Relaxed structures from a DFT study of Ti on In's site in InP (F-43m)

They can include metastable forms, forms that only their symmetry keeps from distorting, and reference structures, such as a clean host or a free molecule. Many lattices were held, and may come from another functional.

A supercell with the defect (31 In, 32 P and 1 Ti atoms, charge +1), relaxed in r2SCAN:
64
Lattice="0 11.8937 0 -11.8937 0 0 0 0 11.8937" pbc="T T T"
In -5.947 -0.001 0
Ti 0 0 0
In -2.964 2.963 0.018
In -5.948 5.946 0.001
In 0 5.947 0
In -8.93 8.93 0.018
P -10.497 1.397 1.398
P -1.397 10.496 1.397
P -4.463 1.484 1.485
P -7.447 4.447 1.484
P -1.485 4.462 1.485
P -10.409 7.431 1.485
P -4.448 7.446 1.484
P -7.431 10.409 1.485
In -2.964 0.017 2.964
In -5.948 2.974 2.976
In -0.018 2.963 2.964
In -8.919 5.945 2.976
In -2.976 5.948 2.976
In -11.876 8.93 2.964
In -5.946 8.918 2.976
In -8.93 11.876 2.964
P -7.447 1.482 4.448
P -10.411 4.447 4.448
P -1.483 7.446 4.448
P -4.448 10.41 4.448
P -1.485 1.484 4.463
P -4.461 4.46 4.461
P -7.434 7.433 4.461
P -10.409 10.409 4.463
In -5.947 -0.001 5.948
In 0 0 5.947
In -8.919 2.975 5.946
In -2.976 2.974 5.949
In -5.947 5.946 5.948
In -0.001 5.946 5.948
In -8.919 8.918 5.948
In -2.975 8.918 5.946
P -10.409 1.484 7.431
P -4.448 1.482 7.447
P -1.484 4.447 7.447
P -7.433 4.46 7.434
P -10.411 7.446 7.447
P -4.46 7.433 7.434
P -7.447 10.41 7.447
P -1.485 10.409 7.431
In -8.93 0.017 8.93
In -11.876 2.963 8.93
In -5.946 2.975 8.919
In -8.918 5.948 8.919
In -2.976 5.945 8.92
In -5.948 8.918 8.919
In -0.018 8.93 8.931
In -2.963 11.876 8.93
P -7.431 1.484 10.41
P -4.448 4.447 10.412
P -10.409 4.463 10.41
P -7.446 7.446 10.411
P -1.485 7.431 10.41
P -4.463 10.409 10.41
P -1.397 1.397 10.497
P -10.497 10.496 10.497
In -8.93 2.963 11.876
In -2.964 8.93 11.877

A supercell with the defect (107 In, 108 P and 1 Ti atoms, charge +1), relaxed in r2SCAN:
216
Lattice="0 17.8406 0 -17.8406 0 0 0 0 17.8406" pbc="T T T"
In -11.881 0.001 -0.001
In -5.96 0 0
In -8.921 2.975 0
In -2.962 2.962 0.02
In -11.904 5.937 -0.002
In -5.937 5.936 0.002
In 0.001 5.959 -0.001
In -14.865 8.92 0
In -8.92 8.921 0
In -2.975 8.92 0
In -11.904 11.904 0.002
In -5.936 11.905 -0.002
In 0 11.881 0
In -14.879 14.878 0.02
In -8.921 14.866 0
P -16.445 1.396 1.398
P -1.389 16.452 1.389
P -10.404 1.487 1.487
P -4.465 1.483 1.483
P -13.401 4.44 1.484
P -7.432 4.459 1.486
P -1.483 4.465 1.483
P -16.353 7.436 1.487
P -10.413 7.428 1.483
P -4.459 7.432 1.486
P -13.382 10.409 1.485
P -7.427 10.414 1.482
P -1.488 10.404 1.488
P -16.358 13.376 1.483
P -10.409 13.382 1.486
P -4.438 13.402 1.484
P -13.376 16.358 1.483
P -7.436 16.353 1.488
In -8.921 0 2.975
In -2.96 0.019 2.96
In -11.895 2.97 2.97
In -5.95 2.977 2.978
In -0.02 2.962 2.962
In -14.871 5.945 2.97
In -8.922 5.947 2.972
In -2.978 5.949 2.978
In -11.894 8.919 2.972
In -5.947 8.922 2.972
In 0 8.92 2.975
In -14.863 11.89 2.978
In -8.919 11.893 2.972
In -2.97 11.895 2.97
In -17.822 14.881 2.96
In -11.891 14.863 2.978
In -5.945 14.87 2.97
In -14.879 17.82 2.962
P -13.401 1.484 4.44
P -16.356 4.439 4.44
P -1.484 13.403 4.438
P -4.438 16.357 4.438
P -7.432 1.485 4.459
P -1.483 1.483 4.465
P -10.41 4.457 4.457
P -4.461 4.46 4.461
P -13.384 7.43 4.457
P -7.434 7.434 4.458
P -1.486 7.432 4.459
P -16.355 10.408 4.459
P -10.407 10.407 4.458
P -4.457 10.41 4.457
P -13.38 13.38 4.461
P -7.43 13.383 4.457
P -16.358 16.357 4.465
P -10.409 16.355 4.459
In -11.904 -0.002 5.937
In -5.936 0.001 5.936
In -14.871 2.97 5.946
In -8.921 2.972 5.947
In -11.895 5.946 5.946
In -5.949 5.949 5.949
In -0.002 5.936 5.937
In -14.868 8.919 5.947
In -8.92 8.92 5.947
In -2.972 8.922 5.947
In -11.892 11.892 5.949
In -5.946 11.894 5.946
In 0.001 11.905 5.936
In -8.919 14.868 5.947
In -2.97 14.871 5.946
In 0 0 5.96
In -2.978 2.977 5.951
In -14.863 14.863 5.95
P -16.353 1.487 7.437
P -10.413 1.483 7.427
P -4.459 1.485 7.432
P -13.383 4.457 7.43
P -7.434 4.458 7.434
P -1.486 4.459 7.432
P -16.357 7.427 7.427
P -10.408 7.433 7.433
P -4.458 7.434 7.434
P -13.383 10.407 7.434
P -7.433 10.408 7.433
P -1.483 10.414 7.427
P -16.355 13.382 7.432
P -10.407 13.382 7.434
P -4.457 13.384 7.43
P -13.382 16.355 7.432
P -7.427 16.358 7.427
P -1.488 16.353 7.437
In -14.865 0 8.921
In -8.92 0 8.92
In -2.975 0 8.921
In -11.894 2.973 8.919
In -5.947 2.972 8.921
In 0 2.975 8.921
In -14.868 5.947 8.919
In -8.92 5.947 8.92
In -2.972 5.947 8.922
In -11.894 8.92 8.92
In -5.947 8.92 8.92
In 0 8.921 8.92
In -14.868 11.894 8.921
In -8.92 11.894 8.92
In -2.972 11.893 8.919
In -11.894 14.868 8.922
In -5.947 14.868 8.919
In 0 14.866 8.921
P -13.382 1.486 10.409
P -7.427 1.483 10.413
P -1.487 1.488 10.404
P -16.355 4.459 10.409
P -10.406 4.458 10.406
P -4.457 4.457 10.41
P -13.382 7.434 10.406
P -7.433 7.433 10.408
P -1.483 7.428 10.413
P -16.357 10.413 10.413
P -10.408 10.408 10.408
P -4.458 10.407 10.407
P -13.384 13.384 10.41
P -7.434 13.382 10.407
P -1.486 13.382 10.409
P -16.353 16.353 10.404
P -10.413 16.358 10.413
P -4.459 16.355 10.409
In -11.904 0.002 11.904
In -5.937 -0.002 11.904
In 0.001 0.001 11.881
In -14.863 2.978 11.891
In -8.919 2.973 11.894
In -2.97 2.97 11.895
In -11.891 5.95 11.891
In -5.946 5.946 11.895
In 0.002 5.937 11.904
In -14.868 8.921 11.894
In -8.92 8.92 11.893
In -2.972 8.919 11.894
In -11.895 11.894 11.894
In -5.949 11.891 11.891
In -0.002 11.904 11.904
In -14.871 14.871 11.895
In -8.922 14.868 11.894
In -2.978 14.863 11.891
P -16.357 1.484 13.376
P -10.409 1.486 13.382
P -4.44 1.484 13.401
P -1.484 4.44 13.401
P -13.379 4.461 13.379
P -7.431 4.457 13.383
P -16.355 7.432 13.382
P -10.406 7.434 13.382
P -4.457 7.43 13.384
P -13.383 10.41 13.383
P -7.434 10.407 13.382
P -1.486 10.409 13.382
P -16.356 13.401 13.401
P -10.41 13.383 13.384
P -4.461 13.38 13.38
P -13.401 16.356 13.401
P -7.432 16.355 13.382
P -1.483 16.358 13.376
In -14.879 0.018 14.879
In -8.921 0 14.865
In -17.822 2.962 14.879
In -11.891 2.978 14.863
In -5.946 2.97 14.871
In -14.863 5.95 14.863
In -8.919 5.947 14.868
In -2.97 5.945 14.871
In -11.894 8.921 14.868
In -5.947 8.919 14.868
In 0 8.92 14.865
In -14.871 11.894 14.871
In -8.921 11.894 14.868
In -2.978 11.89 14.863
In -11.895 14.87 14.871
In -5.951 14.863 14.863
In -0.02 14.878 14.879
In -2.962 17.821 14.879
P -1.398 1.396 16.444
P -13.377 1.484 16.357
P -7.437 1.487 16.353
P -4.44 4.439 16.356
P -16.357 4.464 16.357
P -10.409 4.459 16.355
P -13.382 7.432 16.355
P -7.427 7.427 16.357
P -1.487 7.436 16.353
P -16.353 10.404 16.353
P -10.413 10.413 16.357
P -4.459 10.408 16.355
P -13.401 13.401 16.356
P -7.432 13.382 16.355
P -1.483 13.376 16.358
P -16.445 16.443 16.445
P -10.404 16.353 16.353
P -4.465 16.357 16.358
Ti -17.835 0.005 17.835
In -14.879 2.962 17.822
In -2.96 14.881 17.821

A supercell with the defect (31 In, 32 P and 1 Ti atoms, charge +1), relaxed in HSE06 with r2SCAN's correction to the forces for the k-mesh:
64
Lattice="0 11.8446 0 -11.8446 0 0 0 0 11.8446" pbc="T T T"
In -5.923 -0.001 0.001
Ti -0.001 -0.001 0.001
In -2.954 2.952 0.021
In -5.923 5.921 0.001
In -0.001 5.922 0.001
In -8.892 8.891 0.02
P -10.449 1.396 1.392
P -1.395 10.45 1.395
P -4.444 1.479 1.478
P -7.415 4.43 1.476
P -1.477 4.446 1.477
P -10.365 7.401 1.477
P -4.429 7.416 1.476
P -7.398 10.367 1.477
In -2.954 0.018 2.954
In -5.925 2.962 2.964
In -0.021 2.952 2.954
In -8.883 5.92 2.964
In -2.964 5.923 2.964
In -11.827 8.891 2.954
In -5.921 8.881 2.964
In -8.892 11.824 2.954
P -7.415 1.478 4.428
P -1.478 1.479 4.444
P -10.367 4.43 4.428
P -4.441 4.443 4.441
P -7.402 7.404 4.441
P -1.476 7.416 4.429
P -10.365 10.367 4.443
P -4.429 10.368 4.429
In -5.923 -0.001 5.923
In -0.001 -0.001 5.923
In -8.882 2.963 5.921
In -2.964 2.962 5.925
In -5.923 5.922 5.923
In -0.001 5.921 5.923
In -8.882 8.881 5.924
In -2.963 8.881 5.921
P -10.365 1.48 7.398
P -4.428 1.478 7.415
P -7.402 4.443 7.402
P -1.476 4.43 7.415
P -10.367 7.417 7.414
P -4.441 7.404 7.402
P -7.415 10.369 7.415
P -1.477 10.367 7.398
In -8.892 0.019 8.892
In -11.825 2.953 8.892
In -5.921 2.962 8.882
In -8.882 5.924 8.882
In -2.964 5.92 8.883
In -5.924 8.881 8.882
In -0.021 8.891 8.892
In -2.953 11.824 8.892
P -1.392 1.396 10.449
P -7.399 1.48 10.365
P -10.365 4.446 10.365
P -4.428 4.43 10.367
P -7.415 7.417 10.367
P -1.478 7.401 10.365
P -4.444 10.367 10.365
P -10.449 10.453 10.449
In -8.892 2.953 11.825
In -2.954 8.891 11.827

A supercell with the defect (31 In, 32 P and 1 Ti atoms, charge +1), relaxed in PBEsol with r2SCAN's correction to the forces for the k-mesh:
64
Lattice="0 11.8636 0 -11.8636 0 0 0 0 11.8636" pbc="T T T"
In -5.932 0 0
In -2.955 2.953 0.015
In -5.933 5.931 0
In 0 5.931 0
In -8.911 8.909 0.015
P -10.474 1.39 1.389
P -1.384 10.48 1.384
P -4.449 1.481 1.479
P -7.426 4.437 1.479
P -1.478 4.452 1.478
P -10.383 7.415 1.479
P -4.435 7.428 1.479
P -7.412 10.385 1.478
In -2.955 0.012 2.955
In -5.933 2.965 2.967
In -0.015 2.953 2.954
In -8.898 5.931 2.967
In -2.968 5.929 2.968
In -11.851 8.909 2.955
In -5.934 8.895 2.968
In -8.91 11.849 2.955
P -7.426 1.481 4.435
P -1.479 1.48 4.449
P -10.383 4.437 4.435
P -4.449 4.449 4.449
P -7.415 7.415 4.448
P -1.479 7.429 4.435
P -10.383 10.385 4.449
P -4.435 10.384 4.435
In -5.933 0 5.933
In 0 0 5.932
In -8.898 2.966 5.933
In -2.967 2.965 5.932
In -5.933 5.931 5.933
In 0 5.931 5.932
In -8.898 8.896 5.932
In -2.968 8.895 5.934
P -10.382 1.481 7.412
P -4.435 1.48 7.426
P -7.413 4.45 7.414
P -1.479 4.438 7.426
P -10.383 7.429 7.426
P -4.449 7.415 7.414
P -7.426 10.385 7.426
P -1.478 10.385 7.412
In -8.911 0.012 8.911
In -11.851 2.953 8.911
In -5.932 2.966 8.898
In -8.897 5.931 8.898
In -2.967 5.931 8.898
In -5.932 8.896 8.898
In -0.015 8.909 8.911
In -2.954 11.849 8.911
P -7.412 1.481 10.382
P -4.435 4.437 10.383
P -10.382 4.451 10.382
P -7.426 7.429 10.383
P -1.479 7.415 10.383
P -4.449 10.385 10.383
P -1.39 1.391 10.473
P -10.474 10.474 10.474
Ti 0.001 0.002 11.862
In -8.911 2.953 11.852
In -2.955 8.909 11.851
